Relaxed structures: In2Al2S5O

The amount of Sn in In2Al2S5O was varied, by putting it in place of one In atom in cells of 40 and 20 atoms. In each cell the atoms and the lattice relaxed.

Sn substituting for In in In2Al2S5O (C2), 12.5% Sn, spin-polarized, relaxed in PBEsol:
40
Lattice="-3.4448 -6.1399 5.4031 3.4436 -6.1512 -5.4164 10.7453 0.0009 0.0079" pbc="T T T"
Al 6.944 -6.302 -4.228
In 3.21 -5.989 -3.619
S 3.297 -8.346 -2.768
S 8.658 -5.281 -2.801
O 7.082 -7.677 -2.724
S 5.485 -5.276 -2.664
O 1.777 -4.507 -2.73
S 10.826 -8.473 -2.638
In 5.557 -9.073 -1.758
In 5.577 -2.929 -1.774
Sn 10.9 -6.084 -1.674
Al 1.862 -9.398 -1.212
Al 7.211 -6.279 -1.232
Al 1.865 -3.2 -1.232
S 0.018 -10.326 0.003
S 3.639 -10.311 -0.031
S 7.14 -10.276 -0.002
S 5.378 -7.239 -0.015
S 9.017 -7.182 -0.028
S 3.617 -4.174 -0.034
S 7.118 -4.16 -0.019
S 0.005 -4.136 0.026
S 1.737 -1.097 0.009
S 5.368 -1.103 -0.006
S 8.982 -1.073 0.027
S 1.761 -7.296 0.064
Al 8.925 -9.347 1.197
Al 3.531 -6.305 1.208
Al 8.872 -3.222 1.204
In 5.202 -9.08 1.728
In 5.144 -2.96 1.71
In -0.178 -5.958 1.8
S -0.109 -8.303 2.625
S 5.244 -5.286 2.64
S 7.436 -8.318 2.737
O 3.664 -7.674 2.701
O -1.712 -4.619 2.71
S 2.082 -5.26 2.763
In 7.476 -6.01 3.695
Al 3.786 -6.278 4.219

Sn substituting for In in In2Al2S5O (C2), 25% Sn, relaxed in PBEsol:
20
Lattice="0.0088 -6.179 -0.0201 -1.9369 3.0744 -5.4049 10.7566 -0.0161 0.0119" pbc="T T T"
S 5.218 -1.19 -5.364
S 3.455 1.971 -5.365
S 7.078 1.975 -5.387
Al 1.593 -3.267 -4.228
Al 6.986 -0.181 -4.2
In 8.64 -2.941 -3.629
In 3.2 0.139 -3.629
S 3.272 -2.216 -2.8
S 8.708 0.883 -2.774
O 1.7 -4.623 -2.73
S 0.145 -2.183 -2.693
O 7.202 -1.496 -2.715
S 5.477 0.729 -2.634
Sn 5.549 -3.044 -1.702
In 0.162 0.14 -1.721
Al 1.833 -3.215 -1.232
Al 7.271 -0.18 -1.215
S 3.639 -4.155 -0.066
S 0.018 -4.18 -0.028
S 1.756 -1.075 -0.012
